Relaxed structures: GaAl

The crystal structure of GaAl was changed from Aem2 to CuPt type or CsCl type. The composition was held, and the atoms and the lattice relaxed within each structure's symmetry.

GaAl (Aem2), relaxed in PBE (VASP):
{"group": "Aem2", "cell": {"a": 4.57, "b": 4.483, "c": 7.826}, "sites": [["Al", "4c", 0.3211, 0.25, 0.9064], ["Ga", "4c", 0.1782, 0.25, 0.5936]]}

GaAl (Aem2), relaxed in PBE+D3(BJ) (Quantum ESPRESSO):
{"group": "Aem2", "cell": {"a": 4.501, "b": 4.411, "c": 7.739}, "sites": [["Al", "4c", 0.3203, 0.25, 0.906], ["Ga", "4c", 0.1788, 0.25, 0.594]]}

GaAl (R-3m), relaxed in PBE+D3(BJ) (Quantum ESPRESSO):
{"group": "R-3m", "cell": {"a": 2.887, "c": 13.764}, "sites": [["Al", "3a", 0, 0, 0], ["Ga", "3b", 0, 0, 0.5]]}

GaAl (Pm-3m), unstable to distortion according to a learned potential, relaxed in PBE (VASP):
{"group": "Pm-3m", "cell": {"a": 3.293}, "sites": [["Al", "1a", 0, 0, 0], ["Ga", "1b", 0.5, 0.5, 0.5]]}

GaAl (Pm-3m), unstable to distortion according to a learned potential, relaxed in PBE+D3(BJ) (Quantum ESPRESSO):
{"group": "Pm-3m", "cell": {"a": 3.241}, "sites": [["Al", "1a", 0, 0, 0], ["Ga", "1b", 0.5, 0.5, 0.5]]}

GaAl (Pm-3m), unstable to distortion according to a learned potential, relaxed in SCAN (GPAW):
{"group": "Pm-3m", "cell": {"a": 3.23}, "sites": [["Al", "1a", 0, 0, 0], ["Ga", "1b", 0.5, 0.5, 0.5]]}

GaAl (Pm-3m), unstable to distortion according to a learned potential, relaxed in LAK (VASP):
{"group": "Pm-3m", "cell": {"a": 3.248}, "sites": [["Al", "1a", 0, 0, 0], ["Ga", "1b", 0.5, 0.5, 0.5]]}
